Relaxed structures: Sb2AsS2

Biaxial strain was applied to Sb2AsS2 in the (001) plane. Positive strain is tensile. The atoms and the rest of the lattice relaxed, so that the only stress is the imposed one.

Sb2AsS2 (C2/m), +0.75% biaxial strain in the (001) plane, relaxed in HSE06+D3 (VASP):
{"group": "C2/m", "cell": {"a": 10.875, "b": 3.962, "c": 12.428, "beta": 114.85}, "sites": [["As", "4i", 0.1168, 0, 0.5118], ["S", "4i", 0.0346, 0.5, 0.7374], ["S", "4i", 0.1757, 0.5, 0.0745], ["Sb", "4i", 0.0901, 0, 0.8985], ["Sb", "4i", 0.2202, 0.5, 0.6707]]}

Sb2AsS2 (C2/m), +0.75% biaxial strain in the (001) plane, relaxed in rVV10 (our DFT code):
{"group": "C2/m", "cell": {"a": 11.084, "b": 4.072, "c": 12.669, "beta": 115.07}, "sites": [["As", "4i", 0.1174, 0, 0.5111], ["S", "4i", 0.0307, 0.5, 0.7346], ["S", "4i", 0.1737, 0.5, 0.0757], ["Sb", "4i", 0.0907, 0, 0.8971], ["Sb", "4i", 0.2207, 0.5, 0.6713]]}

Sb2AsS2 (C2/m), +0.75% biaxial strain in the (001) plane, relaxed in r2SCAN+D3(BJ) (our DFT code):
{"group": "C2/m", "cell": {"a": 10.95, "b": 3.974, "c": 12.494, "beta": 114.86}, "sites": [["As", "4i", 0.1161, 0, 0.5116], ["S", "4i", 0.0339, 0.5, 0.7369], ["S", "4i", 0.1759, 0.5, 0.0748], ["Sb", "4i", 0.0905, 0, 0.8988], ["Sb", "4i", 0.219, 0.5, 0.6701]]}

Sb2AsS2 (C2/m), +1.5% biaxial strain in the (001) plane, relaxed in HSE06+D3 (VASP):
{"group": "C2/m", "cell": {"a": 10.956, "b": 3.991, "c": 12.4, "beta": 115.17}, "sites": [["As", "4i", 0.116, 0, 0.5117], ["S", "4i", 0.0351, 0.5, 0.7374], ["S", "4i", 0.1764, 0.5, 0.0745], ["Sb", "4i", 0.091, 0, 0.8985], ["Sb", "4i", 0.2192, 0.5, 0.6708]]}

Sb2AsS2 (C2/m), +1.5% biaxial strain in the (001) plane, relaxed in rVV10 (our DFT code):
{"group": "C2/m", "cell": {"a": 11.167, "b": 4.102, "c": 12.624, "beta": 115.42}, "sites": [["As", "4i", 0.1166, 0, 0.5109], ["S", "4i", 0.0312, 0.5, 0.7342], ["S", "4i", 0.1746, 0.5, 0.0759], ["Sb", "4i", 0.0915, 0, 0.897], ["Sb", "4i", 0.22, 0.5, 0.6715]]}

Sb2AsS2 (C2/m), +1.5% biaxial strain in the (001) plane, relaxed in r2SCAN+D3(BJ) (our DFT code):
{"group": "C2/m", "cell": {"a": 11.031, "b": 4.004, "c": 12.46, "beta": 115.19}, "sites": [["As", "4i", 0.1153, 0, 0.5116], ["S", "4i", 0.0344, 0.5, 0.7368], ["S", "4i", 0.1768, 0.5, 0.0749], ["Sb", "4i", 0.0913, 0, 0.8988], ["Sb", "4i", 0.218, 0.5, 0.6703]]}

Sb2AsS2 (C2/m), +2.25% biaxial strain in the (001) plane, relaxed in HSE06+D3 (VASP):
{"group": "C2/m", "cell": {"a": 11.036, "b": 4.021, "c": 12.376, "beta": 115.47}, "sites": [["As", "4i", 0.1153, 0, 0.5117], ["S", "4i", 0.0356, 0.5, 0.7373], ["S", "4i", 0.1771, 0.5, 0.0745], ["Sb", "4i", 0.092, 0, 0.8984], ["Sb", "4i", 0.2181, 0.5, 0.6708]]}

Sb2AsS2 (C2/m), +2.25% biaxial strain in the (001) plane, relaxed in rVV10 (our DFT code):
{"group": "C2/m", "cell": {"a": 11.249, "b": 4.132, "c": 12.582, "beta": 115.79}, "sites": [["As", "4i", 0.1158, 0, 0.5106], ["S", "4i", 0.0316, 0.5, 0.7339], ["S", "4i", 0.1754, 0.5, 0.0761], ["Sb", "4i", 0.0922, 0, 0.8968], ["Sb", "4i", 0.2192, 0.5, 0.6717]]}

Sb2AsS2 (C2/m), +2.25% biaxial strain in the (001) plane, relaxed in r2SCAN+D3(BJ) (our DFT code):
{"group": "C2/m", "cell": {"a": 11.113, "b": 4.034, "c": 12.43, "beta": 115.53}, "sites": [["As", "4i", 0.1146, 0, 0.5115], ["S", "4i", 0.0348, 0.5, 0.7367], ["S", "4i", 0.1775, 0.5, 0.075], ["Sb", "4i", 0.0921, 0, 0.8987], ["Sb", "4i", 0.2171, 0.5, 0.6705]]}

Sb2AsS2 (C2/m), +2.25% biaxial strain in the (001) plane, other dimensions held, relaxed in HSE06+D3 (VASP):
{"group": "C2/m", "cell": {"a": 11.038, "b": 4.021, "c": 12.508, "beta": 115.04}, "sites": [["As", "4i", 0.1156, 0, 0.5126], ["S", "4i", 0.0371, 0.5, 0.7391], ["S", "4i", 0.1757, 0.5, 0.0729], ["Sb", "4i", 0.0933, 0, 0.8988], ["Sb", "4i", 0.2171, 0.5, 0.6699]]}

Sb2AsS2 (C2/m), +2.25% biaxial strain in the (001) plane, other dimensions held, relaxed in rVV10 (our DFT code):
{"group": "C2/m", "cell": {"a": 11.25, "b": 4.132, "c": 12.77, "beta": 115.22}, "sites": [["As", "4i", 0.1163, 0, 0.5119], ["S", "4i", 0.0333, 0.5, 0.7362], ["S", "4i", 0.1736, 0.5, 0.074], ["Sb", "4i", 0.0939, 0, 0.8974], ["Sb", "4i", 0.2179, 0.5, 0.6705]]}

Sb2AsS2 (C2/m), +2.25% biaxial strain in the (001) plane, other dimensions held, relaxed in r2SCAN+D3(BJ) (our DFT code):
{"group": "C2/m", "cell": {"a": 11.114, "b": 4.034, "c": 12.579, "beta": 115.03}, "sites": [["As", "4i", 0.1149, 0, 0.5124], ["S", "4i", 0.0364, 0.5, 0.7386], ["S", "4i", 0.176, 0.5, 0.0733], ["Sb", "4i", 0.0936, 0, 0.8992], ["Sb", "4i", 0.216, 0.5, 0.6694]]}
